Relaxed structures from a DFT study of interstitial Pd in AlN (P63mc)

They can include metastable forms and reference structures, such as a clean host or a free molecule. Learned potentials proposed many of the starting structures, and made any amorphous part.

A periodic cell (Al78N78Pd), relaxed in r2SCAN:
157
Lattice="10.8748 2.6908 4.9791 6.2141 5.3816 -9.9581 -1.5535 8.0724 9.9581" pbc="T T T"
Al 7.76 6.282 -7.458
N 4.657 6.273 -5.557
N 7.754 6.281 -5.557
N 10.861 6.275 -5.555
Al 4.667 4.476 -4.975
Al 7.757 4.487 -4.968
Al 6.2 7.181 -4.96
Al 9.309 7.171 -4.966
Al 12.405 7.167 -4.955
N 14.013 9.785 -3.258
N 4.685 4.462 -3.072
N 7.773 4.475 -3.066
N 6.22 7.169 -3.055
N 9.316 7.167 -3.065
N 12.417 7.181 -3.061
N 15.539 7.183 -3.061
N 7.787 9.858 -3.071
N 10.863 9.854 -3.099
N 4.774 9.919 -2.95
Al 3.123 3.581 -2.494
Al 6.228 3.566 -2.483
Al 7.771 6.267 -2.473
Al 10.87 6.277 -2.476
Al 13.982 6.278 -2.496
Al 9.329 8.96 -2.481
Al 12.44 8.988 -2.492
Al 15.531 8.981 -2.483
Al 4.692 6.24 -2.429
Al 6.253 8.96 -2.433
N 1.565 0.893 -0.593
N 3.125 3.58 -0.595
N 6.225 3.584 -0.579
N 7.78 6.266 -0.563
N 10.872 6.265 -0.575
N 13.991 6.267 -0.593
N 12.434 8.94 -0.565
N 9.331 8.961 -0.574
N 4.664 11.676 -0.557
N 7.75 11.662 -0.593
N 4.688 6.266 -0.539
N 6.24 8.947 -0.541
N 10.819 11.672 -0.549
Al 3.103 7.193 -0.052
Al 3.11 1.791 0.003
Al 1.587 4.471 0.009
Al 4.668 4.472 0.001
Al 7.778 4.472 0.011
Al 10.886 4.463 -0.021
Al 6.233 7.163 0.035
Al 9.329 7.17 0.014
Al 12.437 7.153 -0.002
Al 4.648 9.855 -0.046
Al 7.778 9.876 0.001
Al 10.886 9.871 0.015
Al 6.213 12.56 0.016
Al 9.286 12.562 0.022
Al 14.007 9.792 0.169
N 14.033 11.665 0.248
Al 12.363 12.635 0.19
N -0.003 1.801 1.892
N 3.103 1.787 1.903
N 1.57 4.474 1.902
N 4.649 4.473 1.887
N 7.774 4.481 1.934
N 10.89 4.464 1.871
N 3.098 7.183 1.866
N 9.334 7.174 1.94
N 12.441 7.155 1.89
N 4.652 9.87 1.871
N 7.77 9.885 1.89
N 10.893 9.875 1.909
N 6.208 12.563 1.913
N 9.292 12.559 1.92
N 6.229 7.165 1.951
N 13.992 9.74 2.049
N 12.33 12.618 2.052
Al 13.992 11.656 2.305
Al 10.914 6.246 2.443
Al 4.628 6.267 2.44
Al 6.208 8.998 2.446
Al 9.327 9.006 2.45
Al 3.105 3.575 2.494
Al 6.187 3.576 2.46
Al 9.354 3.561 2.452
Al 1.557 6.277 2.474
Al 7.785 6.274 2.502
Al 12.414 8.932 2.534
Al 3.105 8.972 2.465
Al 4.656 11.656 2.486
Al 7.752 11.67 2.507
Al 10.835 11.662 2.543
Al 9.315 14.348 2.503
Al 12.412 14.387 2.55
N 6.173 3.563 4.344
N 9.368 3.558 4.336
N 10.945 6.246 4.325
N 4.616 6.254 4.33
N 6.209 9.005 4.337
N 9.329 9.032 4.331
N 13.979 11.663 4.331
N -0.009 3.592 4.385
N 3.096 3.574 4.388
N 1.547 6.268 4.38
N 12.402 8.95 4.423
N 3.113 8.961 4.374
N 4.661 11.656 4.389
N 7.755 11.665 4.405
N 10.854 11.667 4.43
N 12.425 14.389 4.433
N 7.805 6.282 4.486
Al 7.772 4.337 4.833
Al 6.105 7.226 4.83
Al 9.496 7.267 4.799
Al 12.443 12.559 4.941
Al 1.552 4.478 4.983
Al 4.641 4.475 4.965
Al 10.892 4.474 4.968
Al 3.087 7.171 4.966
Al 1.562 9.857 4.971
Al 4.654 9.87 4.977
Al 7.763 9.871 4.971
Al 10.878 9.888 5
Al 9.307 12.559 5.003
Al 13.995 15.243 5.006
Al 7.913 6.312 6.467
N 6.159 7.199 6.697
N 9.463 7.241 6.684
N 0.006 7.188 6.87
N 3.095 7.171 6.867
N 4.672 9.849 6.879
N 7.771 9.842 6.873
N 1.566 9.864 6.871
N 10.875 9.871 6.889
N 9.313 12.555 6.899
N 12.431 12.564 6.861
Al 1.544 6.275 7.466
Al 4.634 6.27 7.46
Al 10.883 6.284 7.463
Al 6.224 8.931 7.469
Al 0.019 8.967 7.462
Al 3.112 8.961 7.467
Al 9.331 8.952 7.46
Al 7.768 11.64 7.476
Al 10.885 11.665 7.457
Pd 6.972 5.975 8.382
N 9.325 8.944 9.36
N 3.102 8.969 9.369
N 6.199 8.976 9.378
N 7.77 11.638 9.378
N 10.886 11.653 9.356
Al 10.874 9.861 9.948
Al 7.77 9.835 9.96
Al 4.652 9.866 9.96
Al 9.378 7.198 10.086
N 7.769 9.843 11.857
N 4.648 9.869 11.856
Al 9.343 8.992 12.493

A periodic cell (Al78N78Pd, charge -2), relaxed in r2SCAN:
157
Lattice="10.8748 2.6908 4.9791 6.2141 5.3816 -9.9581 -1.5535 8.0724 9.9581" pbc="T T T"
Al 7.8 6.323 -7.467
N 4.679 6.273 -5.551
N 7.79 6.281 -5.565
N 10.862 6.28 -5.544
Al 4.664 4.479 -4.974
Al 6.242 7.186 -4.971
Al 12.41 7.182 -4.945
Al 9.322 7.094 -4.791
N 9.318 8.859 -4.526
N 4.659 4.477 -3.068
N 7.77 4.456 -3.107
N 6.228 7.176 -3.075
N 15.529 7.177 -3.056
N 12.425 7.171 -3.037
N 14.011 9.861 -3.047
N 9.319 6.975 -2.868
N 7.627 9.926 -2.864
N 11.002 9.925 -2.856
Al 6.242 3.545 -2.559
Al 9.311 8.932 -2.628
Al 3.103 3.583 -2.486
Al 4.656 6.305 -2.538
Al 13.981 6.274 -2.471
Al 15.561 8.972 -2.475
Al 7.73 6.215 -2.417
Al 10.905 6.217 -2.41
Al 6.151 8.952 -2.398
Al 12.483 8.956 -2.403
N 6.278 3.531 -0.702
N 4.644 6.319 -0.677
N 1.521 0.886 -0.617
N 13.988 6.269 -0.57
N 9.302 8.963 -0.627
N 4.645 11.655 -0.561
N 13.967 11.663 -0.573
N 3.106 3.587 -0.546
N 7.705 6.245 -0.531
N 10.893 6.262 -0.52
N 6.168 8.947 -0.516
N 12.457 8.945 -0.521
N 7.752 11.694 -0.527
N 10.868 11.689 -0.541
Al 4.783 4.523 -0.205
Al 3.107 1.706 -0.103
Al 9.286 7.178 -0.051
Al 10.849 9.861 -0.057
Al 7.752 4.458 0.036
Al 10.865 4.467 0.006
Al 3.094 7.194 -0.047
Al 12.439 7.157 0.036
Al 4.633 9.864 0.039
Al 7.758 9.859 -0.028
Al 13.998 9.876 0.001
Al 6.19 12.564 0.032
Al 9.318 12.567 0.035
Al 12.42 12.565 0.022
Al 6.166 7.153 0.071
N 1.318 4.498 1.566
N 4.901 4.5 1.581
Al 3.103 3.655 1.706
N 3.111 1.742 1.754
N 3.103 7.26 1.807
N 0.007 1.794 1.902
N 7.793 4.461 1.934
N 10.858 4.462 1.883
N 9.274 7.182 1.861
N 12.419 7.168 1.933
N 4.655 9.887 1.931
N 7.754 9.868 1.893
N 10.844 9.875 1.858
N 13.98 9.887 1.876
N 6.2 12.577 1.928
N 9.313 12.576 1.928
N 12.409 12.562 1.915
N 15.506 12.557 1.915
N 6.159 7.153 1.953
Al 10.81 6.26 2.409
Al 12.408 9.006 2.418
Al 6.198 3.595 2.499
Al 9.322 3.573 2.514
Al 1.685 6.15 2.49
Al 4.525 6.155 2.504
Al 7.729 6.269 2.497
Al 6.203 8.948 2.491
Al 3.102 8.968 2.486
Al 9.306 8.966 2.471
Al 4.659 11.669 2.507
Al 7.761 11.661 2.485
Al 10.857 11.656 2.49
Al 13.96 11.674 2.489
Al 9.292 14.389 2.504
Al 12.411 14.351 2.511
Pd 3.105 4.555 3.682
N 10.797 6.233 4.269
N 12.419 9.02 4.284
N -0.034 3.59 4.408
N 6.241 3.588 4.43
N 9.327 3.573 4.411
N 7.775 6.277 4.408
N 3.103 8.959 4.394
N 6.244 8.988 4.39
N 9.334 8.964 4.383
N 4.66 11.656 4.404
N 7.779 11.661 4.389
N 10.873 11.653 4.394
N 13.965 11.689 4.37
N 12.411 14.353 4.413
N 1.486 6.324 4.503
N 4.718 6.328 4.518
Al 12.299 7.219 4.757
Al 7.786 4.487 5.003
Al 10.868 4.494 4.976
Al 3.1 7.153 5.018
Al 6.246 7.205 5.011
Al 9.326 7.17 4.987
Al 4.671 9.841 4.953
Al 1.556 9.85 4.984
Al 7.789 9.871 4.981
Al 10.89 9.855 5.003
Al 6.225 12.556 4.964
Al 9.332 12.553 4.99
Al 12.417 12.555 4.991
Al 13.968 15.244 5.002
Al 1.435 4.48 5.222
Al 4.77 4.482 5.23
N 4.67 9.833 6.842
N -0.041 7.197 6.915
N 3.094 7.165 6.924
N 6.239 7.205 6.919
N 9.297 7.167 6.892
N 10.918 9.836 6.898
N 1.551 9.864 6.897
N 7.79 9.869 6.883
N 9.355 12.519 6.894
N 12.424 12.571 6.891
Al 3.123 8.955 7.45
Al 1.516 6.319 7.536
Al 4.682 6.325 7.526
Al 7.766 6.283 7.489
Al 10.887 6.294 7.458
Al -0.029 8.974 7.459
Al 6.237 8.982 7.48
Al 9.354 8.961 7.475
Al 10.904 11.614 7.478
Al 7.777 11.658 7.47
N 3.135 8.956 9.334
N 6.215 8.971 9.381
N 9.302 8.975 9.384
N 7.762 11.657 9.371
N 10.868 11.671 9.381
Al 9.302 7.181 9.972
Al 4.661 9.867 9.961
Al 7.758 9.867 9.974
Al 10.84 9.887 9.992
N 4.656 9.862 11.868
N 7.756 9.854 11.878
Al 9.308 8.963 12.475

A periodic cell (Al32N32Pd, charge -2), relaxed in r2SCAN:
65
Lattice="7.7677 2.6908 -4.9791 -1.5535 8.0724 -4.9791 7.7677 2.6908 4.9791" pbc="T T T"
N 7.816 9.857 -8.083
N 4.623 9.708 -8.05
Al 6.259 8.985 -7.458
Al 3.066 8.99 -7.418
N 7.718 6.384 -5.678
N 4.613 6.355 -5.6
N 9.308 8.989 -5.564
N 3.053 8.978 -5.52
N 6.179 8.989 -5.53
N 10.882 11.692 -5.52
Al 7.84 4.566 -5.152
Al 0.002 7.207 -4.967
Al 6.184 7.188 -4.967
Al 7.756 9.888 -4.965
Al 3.073 7.197 -4.932
Al 9.258 7.186 -4.942
Al 10.835 9.908 -4.945
Al 12.423 12.609 -4.943
Al 4.594 9.779 -4.817
N 8.353 4.918 -3.43
Pd 6.27 4.792 -3.277
N 4.242 4.702 -3.184
N 1.48 4.506 -3.088
N 6.192 7.329 -3.062
N 9.349 7.344 -3.059
N 7.756 9.905 -3.071
N 10.83 9.923 -3.064
N 13.946 9.89 -3.106
N 10.891 4.496 -3.02
N 12.365 7.241 -3.043
N 3.069 7.269 -3.041
N 4.637 9.867 -2.977
Al 1.559 6.293 -2.483
Al 10.816 6.295 -2.503
Al 7.832 6.421 -2.482
Al 12.386 9.036 -2.497
Al 9.314 9.058 -2.455
Al 3.018 3.621 -2.448
Al 9.157 3.594 -2.406
Al 4.595 6.373 -2.447
Al 3.068 9.018 -2.414
Al 6.213 9.056 -2.434
Al 6.675 3.083 -2.009
N 1.579 0.877 -0.683
N 13.962 6.298 -0.662
N 4.622 6.308 -0.553
N 7.752 6.296 -0.585
N 10.826 6.294 -0.622
N 6.215 9.005 -0.556
N 9.312 8.989 -0.57
N 3.039 3.6 -0.55
N 9.412 3.613 -0.46
N 6.094 3.503 -0.287
Al 12.345 7.233 -0.063
Al 4.58 4.504 0.041
Al 7.762 4.453 -0.048
Al 10.911 4.54 0.041
Al 6.191 7.201 -0.003
Al 9.307 7.194 0.015
Al 3.037 1.809 0.08
N 7.752 4.519 1.889
N 10.88 4.542 1.932
Al 6.171 3.624 2.423
Al 9.322 3.626 2.426
Al 7.714 6.318 2.431

A periodic cell (Al78N78Pd, charge -2), relaxed in r2SCAN:
157
Lattice="10.8748 2.6908 4.9791 6.2141 5.3816 -9.9581 -1.5535 8.0724 9.9581" pbc="T T T"
Al 7.763 6.312 -7.525
N 7.757 6.364 -5.678
N 4.652 6.326 -5.63
N 10.847 6.258 -5.521
Al 4.604 4.516 -5.045
Al 6.212 7.192 -4.999
Al 12.408 7.177 -4.977
Al 9.298 7.164 -4.928
N 8.366 4.895 -3.398
Pd 6.283 4.793 -3.261
N 4.261 4.689 -3.206
N 12.429 7.188 -3.084
N 15.535 7.185 -3.092
N 6.21 7.312 -3.099
N 7.773 9.907 -3.068
N 10.909 9.922 -3.074
N 13.982 9.871 -3.101
N 9.402 7.332 -3.044
Al 3.039 3.599 -2.482
Al 10.868 6.26 -2.492
Al 13.971 6.275 -2.516
Al 4.604 6.365 -2.472
Al 7.864 6.42 -2.482
Al 6.21 9.039 -2.486
Al 12.434 8.977 -2.492
Al 15.538 8.988 -2.524
Al 9.357 9.063 -2.47
N 1.557 0.9 -0.584
N 3.08 3.587 -0.583
N 4.649 6.29 -0.57
N 7.779 6.283 -0.581
N 10.882 6.291 -0.582
N 13.954 6.264 -0.637
N 6.211 8.979 -0.59
N 9.33 8.993 -0.572
N 12.436 8.979 -0.586
N 4.66 11.669 -0.582
N 7.761 11.657 -0.583
N 10.881 11.663 -0.582
N 13.99 11.667 -0.585
N 6.14 3.475 -0.304
Al 3.115 1.8 0.004
Al 7.783 4.443 -0.023
Al 4.627 4.483 0.022
Al 10.926 4.502 0.021
Al 3.103 7.188 0.017
Al 6.217 7.172 -0.007
Al 9.332 7.18 0.001
Al 12.432 7.182 0.006
Al 4.659 9.87 0.001
Al 7.765 9.861 -0.002
Al 10.887 9.874 0.012
Al 13.991 9.874 0.009
Al 9.319 12.538 0.006
Al 12.437 12.538 0.029
Al 6.214 12.563 -0.002
N -0.005 1.81 1.853
N 3.126 1.804 1.891
N 1.561 4.485 1.905
N 4.633 4.508 1.933
N 7.763 4.495 1.909
N 10.888 4.503 1.932
N 3.115 7.185 1.912
N 6.208 7.181 1.896
N 9.3 7.181 1.896
N 12.354 7.188 1.903
N 4.67 9.864 1.883
N 7.768 9.852 1.879
N 10.873 9.879 1.905
N 13.939 9.954 1.905
N 6.223 12.565 1.886
N 9.325 12.554 1.892
N 12.411 12.566 1.929
N 15.52 12.601 1.908
Al 3.106 3.588 2.515
Al 6.2 3.59 2.461
Al 9.317 3.602 2.469
Al 1.576 6.276 2.505
Al 4.662 6.291 2.508
Al 7.756 6.282 2.485
Al 10.843 6.293 2.497
Al 3.121 8.978 2.5
Al 6.216 8.972 2.491
Al 9.326 8.969 2.48
Al 12.43 8.98 2.488
Al 7.781 11.642 2.45
Al 4.661 11.659 2.463
Al 10.864 11.663 2.519
Al 13.969 11.704 2.506
Al 12.432 14.342 2.539
Al 9.289 14.323 2.553
N 4.665 11.648 4.327
N 7.812 11.617 4.304
N 0.002 3.616 4.379
N 3.111 3.594 4.407
N 6.206 3.591 4.38
N 9.316 3.592 4.376
N 1.565 6.284 4.403
N 4.67 6.297 4.407
N 7.766 6.287 4.386
N 10.866 6.29 4.391
N 3.12 8.974 4.389
N 6.227 8.974 4.381
N 9.348 8.957 4.367
N 12.435 8.976 4.393
N 10.864 11.664 4.411
N 13.979 11.672 4.401
N 12.427 14.348 4.424
Al 6.311 12.618 4.833
Al 1.56 4.49 4.989
Al 4.665 4.496 4.984
Al 7.758 4.489 4.961
Al 10.867 4.495 4.95
Al 3.115 7.189 4.996
Al 6.225 7.195 4.999
Al 9.318 7.181 4.983
Al 12.418 7.183 4.985
Al 1.579 9.876 4.985
Al 4.673 9.882 5.002
Al 7.796 9.86 4.959
Al 10.878 9.87 4.989
Al 12.417 12.552 4.999
Al 13.977 15.259 4.977
Al 9.28 12.537 5.067
N 7.872 9.811 6.822
N -0.007 7.189 6.895
N 3.091 7.152 6.893
N 6.258 7.177 6.895
N 9.341 7.165 6.88
N 4.638 9.645 6.864
N 1.55 9.87 6.892
N 10.918 9.857 6.889
N 9.384 12.524 6.944
N 12.453 12.55 6.882
Al 1.545 6.293 7.478
Al 4.689 6.32 7.473
Al 7.788 6.273 7.472
Al 10.884 6.278 7.466
Al 3.081 8.934 7.485
Al 0 8.984 7.476
Al 6.306 8.986 7.492
Al 9.367 8.963 7.469
Al 7.629 11.613 7.537
Al 10.901 11.652 7.496
Al 5.134 11.106 7.92
N 3.096 8.94 9.39
N 6.215 8.939 9.44
N 9.331 8.974 9.376
N 10.917 11.656 9.398
N 7.858 11.665 9.486
Al 9.326 7.187 9.962
Al 7.775 9.874 9.986
Al 10.882 9.872 9.97
Al 4.633 9.755 10.124
N 7.755 9.867 11.891
N 4.643 9.818 11.978
Al 9.313 8.995 12.46

A periodic cell (Al32N32Pd, charge -2), relaxed in r2SCAN:
65
Lattice="7.7677 2.6908 -4.9791 -1.5535 8.0724 -4.9791 7.7677 2.6908 4.9791" pbc="T T T"
N 4.576 9.886 -8.076
N 7.776 9.85 -8.072
Al 6.164 8.982 -7.648
Al 3.069 8.977 -7.459
Al 6.885 7.011 -5.878
N 4.49 6.196 -5.766
N 6.253 9.033 -5.753
N 3.057 8.983 -5.57
N 10.867 11.66 -5.572
N 9.283 8.911 -5.531
Al 4.672 4.533 -4.966
Al -0.004 7.21 -4.962
Al 3.075 7.179 -4.969
Al 4.665 9.806 -4.974
Al 7.746 9.831 -4.969
Al 10.823 9.868 -4.981
Al 12.383 12.61 -4.974
Al 7.786 4.435 -4.809
Al 9.428 7.18 -4.781
N 7.9 6.229 -4.624
Pd 5.433 7.459 -4.247
N 13.785 9.956 -3.427
N 1.615 4.5 -3.196
N 4.644 4.456 -3.059
N 10.859 4.486 -3.068
N 12.448 7.155 -3.097
N 7.75 9.874 -3.072
N 10.799 9.917 -3.111
N 3.011 7.166 -3.021
N 4.629 9.911 -3.039
N 7.772 4.324 -2.897
N 9.473 7.243 -2.873
Al 7.824 6.245 -2.669
Al 12.376 8.988 -2.642
Al 3.067 3.585 -2.491
Al 1.495 6.205 -2.463
Al 3.092 8.963 -2.484
Al 9.356 3.524 -2.432
Al 6.171 3.551 -2.437
Al 4.581 6.213 -2.404
Al 10.955 6.264 -2.422
Al 6.207 9.035 -2.403
Al 9.314 9.019 -2.44
N 6.247 7.164 -2.319
N 1.538 0.92 -0.58
N 6.185 3.54 -0.568
N 9.377 3.541 -0.562
N 3.094 3.574 -0.583
N 10.941 6.231 -0.56
N 13.999 6.341 -0.563
N 9.282 9.012 -0.576
N 4.511 6.185 -0.547
N 6.189 9.139 -0.538
N 7.833 6.228 -0.441
Al 6.152 7.204 -0.356
Al 7.781 4.413 -0.073
Al 9.384 7.187 -0.098
Al 3.079 1.803 0.013
Al 4.653 4.436 0.014
Al 10.88 4.472 0.036
N 7.766 4.442 1.819
N 10.843 4.484 1.922
Al 7.676 6.348 1.917
Al 6.235 3.642 2.51
Al 9.283 3.611 2.495

A periodic cell (Al78N78Pd, charge -2), relaxed in r2SCAN:
157
Lattice="10.8748 2.6908 4.9791 6.2141 5.3816 -9.9581 -1.5535 8.0724 9.9581" pbc="T T T"
Al 7.707 6.32 -7.821
Al 6.784 6.996 -5.749
N 10.893 6.282 -5.561
Al 4.697 4.523 -4.982
Al 12.45 7.172 -4.98
Al 9.426 7.186 -4.783
N 7.905 6.23 -4.577
Pd 5.362 7.535 -4.158
N 4.668 4.456 -3.071
N 12.485 7.172 -3.081
N 15.556 7.167 -3.138
N 7.778 9.861 -3.079
N 10.886 9.899 -3.095
N 7.784 4.304 -2.902
N 9.509 7.258 -2.892
Al 7.848 6.242 -2.615
Al 15.507 8.98 -2.619
Al 3.111 3.578 -2.515
Al 14.028 6.287 -2.489
Al 12.427 8.976 -2.512
Al 6.195 3.54 -2.433
Al 10.962 6.274 -2.417
Al 6.238 9.018 -2.361
Al 9.352 9.015 -2.432
Al 4.619 6.206 -2.346
N 6.258 7.157 -2.287
N 15.447 8.904 -0.77
N 1.55 0.889 -0.625
N 3.096 3.572 -0.631
N 7.883 6.212 -0.55
N 14.02 6.267 -0.589
N 12.408 8.974 -0.607
N 4.646 11.673 -0.622
N 7.794 11.677 -0.624
N 10.877 11.669 -0.602
N 13.951 11.674 -0.648
N 6.182 3.56 -0.545
N 4.558 6.208 -0.468
N 10.947 6.256 -0.535
N 9.32 9.009 -0.545
N 6.215 9.095 -0.476
Al 6.243 7.161 -0.269
Al 3.131 1.789 -0.082
Al 6.217 12.528 -0.07
Al 7.782 4.46 -0.035
Al 10.899 4.466 0.012
Al 3.075 7.176 0.035
Al 9.352 7.173 -0.036
Al 12.477 7.186 -0.004
Al 4.644 9.901 0.04
Al 7.78 9.909 0.048
Al 10.878 9.881 0.01
Al 13.969 9.867 -0.032
Al 9.328 12.561 -0.006
Al 4.628 4.442 0.055
N 3.151 1.789 1.786
N 1.576 4.48 1.841
N 6.207 7.183 1.811
N 6.229 12.532 1.804
N 4.637 4.45 1.937
N 7.748 4.464 1.873
N 10.876 4.475 1.908
N 3.088 7.189 1.924
N 9.331 7.196 1.874
N 12.449 7.189 1.885
N 4.642 9.898 1.932
N 7.775 9.898 1.931
N 10.864 9.878 1.903
N 13.918 9.858 1.937
N 12.425 12.548 1.89
N 9.32 12.56 1.899
N 15.523 12.584 1.915
Al 9.291 3.569 2.421
Al 4.676 6.28 2.425
Al 7.748 6.288 2.388
Al 10.878 6.302 2.422
Al 6.21 8.959 2.431
Al 3.082 3.533 2.502
Al 6.205 3.571 2.475
Al 1.558 6.255 2.485
Al 3.109 8.977 2.499
Al 9.314 8.978 2.475
Al 12.399 8.973 2.504
Al 4.687 11.706 2.502
Al 7.754 11.687 2.507
Al 10.87 11.664 2.496
Al 13.981 11.653 2.502
Al 12.426 14.335 2.48
Al 9.303 14.352 2.493
N 0.058 3.634 4.216
N 9.276 3.565 4.296
N 4.67 6.277 4.348
N 7.761 6.282 4.311
N 10.876 6.322 4.299
N 3.118 3.549 4.409
N 6.206 3.573 4.372
N 1.57 6.259 4.384
N 3.117 8.969 4.391
N 6.214 8.97 4.357
N 9.318 8.979 4.37
N 12.4 8.978 4.395
N 4.702 11.684 4.408
N 7.767 11.666 4.406
N 10.867 11.665 4.399
N 13.981 11.663 4.409
N 12.43 14.335 4.373
Al 10.82 4.511 4.783
Al 7.753 4.498 4.911
Al 3.122 7.165 4.947
Al 6.219 7.176 4.929
Al 9.305 7.176 4.908
Al 12.434 7.175 4.932
Al 13.979 15.25 4.935
Al 1.557 4.453 4.973
Al 4.663 4.49 4.958
Al 1.569 9.862 4.969
Al 4.673 9.875 4.962
Al 7.766 9.86 4.96
Al 10.858 9.866 4.981
Al 9.311 12.567 5.002
Al 12.426 12.555 4.987
Al 6.247 12.508 5.162
N 10.736 4.555 6.6
N 7.728 4.501 6.8
N 3.114 7.165 6.846
N 6.212 7.188 6.835
N 9.299 7.187 6.803
N 0.004 7.164 6.862
N 4.655 9.841 6.862
N 7.79 9.836 6.867
N 1.554 9.852 6.865
N 10.878 9.856 6.881
N 9.334 12.553 6.907
N 12.429 12.558 6.885
Al 10.864 6.291 7.322
Al 1.569 6.272 7.442
Al 4.675 6.293 7.45
Al 7.76 6.281 7.415
Al 3.115 8.949 7.434
Al 0.006 8.955 7.437
Al 6.219 8.969 7.448
Al 9.328 8.942 7.453
Al 7.808 11.602 7.529
Al 10.887 11.648 7.474
N 3.124 8.952 9.325
N 9.334 8.934 9.354
N 6.213 8.966 9.353
N 7.816 11.61 9.414
N 10.895 11.637 9.373
Al 9.342 7.121 9.929
Al 6.215 7.175 9.944
Al 10.885 9.835 9.94
Al 4.658 9.847 9.964
Al 7.783 9.822 9.951
N 7.759 9.842 11.835
N 4.659 9.84 11.859
Al 9.313 8.973 12.431

A periodic cell (Al32N32Pd, charge -1, atomic moments summing to 0.4 μB), relaxed in r2SCAN:
65
Lattice="7.7677 2.6908 -4.9791 -1.5535 8.0724 -4.9791 7.7677 2.6908 4.9791" pbc="T T T"
Al 6.313 8.911 -8.52
N 4.598 9.923 -8.31
Pd 5.61 9.445 -6.526
N 4.69 6.327 -5.552
N 7.713 6.339 -5.58
N 3.02 8.936 -5.588
N 9.261 9.013 -5.578
N 10.805 11.632 -5.564
Al 12.363 12.615 -5.26
Al 4.655 4.525 -4.986
Al 7.778 4.536 -4.983
Al 3.128 7.194 -4.977
Al 9.275 7.22 -5.006
Al 10.853 9.861 -4.982
Al 6.197 7.177 -4.833
Al 7.778 9.909 -4.83
N 6.18 9.007 -4.675
Al 4.316 10.07 -4.665
N 0.107 7.21 -3.305
N 1.541 4.509 -3.092
N 4.637 4.489 -3.101
N 7.773 4.481 -3.105
N 3.107 7.189 -3.078
N 9.327 7.193 -3.111
N 10.9 9.891 -3.102
N 10.797 4.489 -3.011
N 12.397 7.26 -3.012
N 6.22 7.072 -2.892
N 7.875 9.94 -2.893
Al 6.231 8.977 -2.709
N 4.588 9.925 -2.747
Al 9.268 3.523 -2.492
Al 3.092 3.614 -2.499
Al 6.213 3.606 -2.529
Al 4.612 6.241 -2.463
Al 7.83 6.24 -2.489
Al 1.528 6.302 -2.517
Al 10.878 6.29 -2.482
Al 9.401 8.965 -2.485
Al 12.468 9.063 -2.493
Al 10.887 11.681 -2.526
Al 3.012 8.965 -2.446
N 1.571 1.017 -0.601
N 9.314 3.57 -0.569
N 3.022 3.651 -0.631
N 6.213 3.706 -0.602
N 4.578 6.224 -0.601
N 7.856 6.245 -0.626
N 10.89 6.29 -0.587
N 13.988 6.383 -0.587
N 9.409 8.935 -0.623
N 6.264 8.954 -0.51
Al 6.213 7.019 -0.236
Al 7.913 9.966 -0.232
Al 7.779 4.484 0.005
Al 10.857 4.501 -0.003
Al 9.344 7.179 -0.002
Al 3.152 1.895 0.063
Al 4.605 4.415 0.063
N 6.245 7.073 1.673
N 7.774 4.501 1.903
N 10.881 4.53 1.881
Al 6.186 3.696 2.531
Al 9.351 3.674 2.516
Al 7.75 6.313 2.461
